Relaxed structures: In4PAs2Sb

One point defect at a time was put into In4PAs2Sb: P vacancy; P-on-Sb antisite. The perfect cell has 32 atoms. Its lattice was held, and the atoms relaxed.

In4PAs2Sb (R3m), relaxed in WC (SIESTA):
{"group": "R3m", "cell": {"a": 4.361, "c": 42.834}, "sites": [["As", "3a", 0, 0, 0.1909], ["As", "3a", 0, 0, 0.6839], ["In", "3a", 0, 0, 0.2529], ["In", "3a", 0, 0, 0.5041], ["In", "3a", 0, 0, 0.7455], ["In", "3a", 0, 0, 0.9972], ["P", "3a", 0, 0, 0.9372], ["Sb", "3a", 0, 0, 0.4382]]}

A neutral P vacancy in In4PAs2Sb (R3m), 32-atom cell, relaxed in PBEsol (VASP):
{"group": "R3m", "cell": {"a": 8.687, "c": 42.671}, "sites": [["As", "3a", 0, 0, 0.3166], ["As", "3a", 0, 0, 0.8084], ["As", "9b", 0.0019, 0.5009, 0.8063], ["As", "9b", 0.1773, 0.3546, 0.6521], ["In", "3a", 0, 0, 0.0223], ["In", "3a", 0, 0, 0.2555], ["In", "3a", 0, 0, 0.4946], ["In", "3a", 0, 0, 0.7463], ["In", "9b", 0.0003, 0.5001, 0.7432], ["In", "9b", 0.1676, 0.3352, 0.8278], ["In", "9b", 0.1694, 0.3389, 0.5904], ["In", "9b", 0.1708, 0.3416, 0.3345], ["P", "9b", 0.1679, 0.3359, 0.3947], ["Sb", "3a", 0, 0, 0.5636], ["Sb", "9b", 0.0004, 0.5002, 0.5611]]}

A neutral P vacancy in In4PAs2Sb (R3m), 32-atom cell, relaxed in WC (SIESTA):
{"group": "R3m", "cell": {"a": 8.723, "c": 42.834}, "sites": [["As", "3a", 0, 0, 0.317], ["As", "3a", 0, 0, 0.8083], ["As", "9b", 0.0025, 0.5012, 0.8059], ["As", "9b", 0.1781, 0.3562, 0.6524], ["In", "3a", 0, 0, 0.0234], ["In", "3a", 0, 0, 0.2559], ["In", "3a", 0, 0, 0.494], ["In", "3a", 0, 0, 0.7461], ["In", "9b", 0.006, 0.503, 0.7426], ["In", "9b", 0.1677, 0.3354, 0.8276], ["In", "9b", 0.1694, 0.3387, 0.5907], ["In", "9b", 0.1711, 0.3423, 0.3347], ["P", "9b", 0.1678, 0.3356, 0.3948], ["Sb", "3a", 0, 0, 0.5631], ["Sb", "9b", 0.0002, 0.5001, 0.561]]}

A neutral P-on-Sb antisite in In4PAs2Sb (R3m), 32-atom cell, relaxed in PBEsol (VASP):
{"group": "R3m", "cell": {"a": 8.687, "c": 42.671}, "sites": [["As", "3a", 0, 0, 0.3096], ["As", "3a", 0, 0, 0.8162], ["As", "9b", 0.0031, 0.5015, 0.8146], ["As", "9b", 0.1691, 0.3381, 0.6434], ["In", "3a", 0, 0, 0.001], ["In", "3a", 0, 0, 0.2476], ["In", "3a", 0, 0, 0.5013], ["In", "3a", 0, 0, 0.7546], ["In", "9b", 0.019, 0.5095, 0.7525], ["In", "9b", 0.1672, 0.3345, 0.8361], ["In", "9b", 0.1674, 0.3347, 0.5809], ["In", "9b", 0.1676, 0.3352, 0.3294], ["P", "3a", 0, 0, 0.0626], ["P", "3a", 0, 0, 0.5623], ["P", "9b", 0.1669, 0.3338, 0.8961], ["Sb", "9b", 0.0008, 0.5004, 0.062]]}

A neutral P-on-Sb antisite in In4PAs2Sb (R3m), 32-atom cell, relaxed in WC (SIESTA):
{"group": "R3m", "cell": {"a": 8.723, "c": 42.834}, "sites": [["As", "3a", 0, 0, 0.3096], ["As", "3a", 0, 0, 0.8161], ["As", "9b", 0.0031, 0.5015, 0.8146], ["As", "9b", 0.1691, 0.3381, 0.6434], ["In", "3a", 0, 0, 0.0009], ["In", "3a", 0, 0, 0.2476], ["In", "3a", 0, 0, 0.5013], ["In", "3a", 0, 0, 0.7545], ["In", "9b", 0.0185, 0.5092, 0.7525], ["In", "9b", 0.1672, 0.3343, 0.836], ["In", "9b", 0.1673, 0.3346, 0.5809], ["In", "9b", 0.1676, 0.3351, 0.3294], ["P", "3a", 0, 0, 0.0627], ["P", "3a", 0, 0, 0.5623], ["P", "9b", 0.1669, 0.3338, 0.8961], ["Sb", "9b", 0.001, 0.5005, 0.0619]]}
